Relaxed structures: Cd2P3I

In Cd2P3I, a fraction x of the I atoms was replaced by Cl. Every composition used one cell of 12 atoms with 2 of these sites, and the atoms and the lattice relaxed.

Cd2P3I (C2/c), relaxed in PBEsol (VASP):
{"group": "C2/c", "cell": {"a": 8.216, "b": 9.259, "c": 7.476, "beta": 99.73}, "sites": [["Cd", "8f", 0.2486, 0.3558, 0.7157], ["I", "4e", 0, 0.38, 0.25], ["P", "4e", 0, 0.1962, 0.75], ["P", "8f", 0.113, 0.0457, 0.9639]]}

Cd2P3I (C2/c), relaxed in revPBE (GPAW):
{"group": "C2/c", "cell": {"a": 8.451, "b": 9.491, "c": 7.717, "beta": 99.35}, "sites": [["Cd", "8f", 0.2491, 0.1433, 0.2751], ["I", "4e", 0, 0.3801, 0.25], ["P", "4e", 0, 0.1944, 0.75], ["P", "8f", 0.1097, 0.0448, 0.9596]]}

Cd4P6ICl (C2), relaxed in revPBE (GPAW):
{"group": "C2", "cell": {"a": 8.326, "b": 9.392, "c": 7.719, "beta": 99.65}, "sites": [["Cd", "4c", 0.2376, 0.8452, 0.5256], ["Cd", "4c", 0.2494, 0.6422, 0.972], ["Cl", "2b", 0, 0.6435, 0.5], ["I", "2a", 0, 0.3809, 0], ["P", "2a", 0, 0.8062, 0], ["P", "2b", 0, 0.1955, 0.5], ["P", "4c", 0.1114, 0.955, 0.2121], ["P", "4c", 0.1123, 0.0445, 0.7095]]}

Cd2P3Cl (C2/c), relaxed in PBEsol (VASP):
{"group": "C2/c", "cell": {"a": 7.964, "b": 8.971, "c": 7.511, "beta": 100.96}, "sites": [["Cd", "8f", 0.2422, 0.1542, 0.2906], ["Cl", "4e", 0, 0.3652, 0.25], ["P", "4e", 0, 0.1972, 0.75], ["P", "8f", 0.118, 0.0459, 0.9681]]}
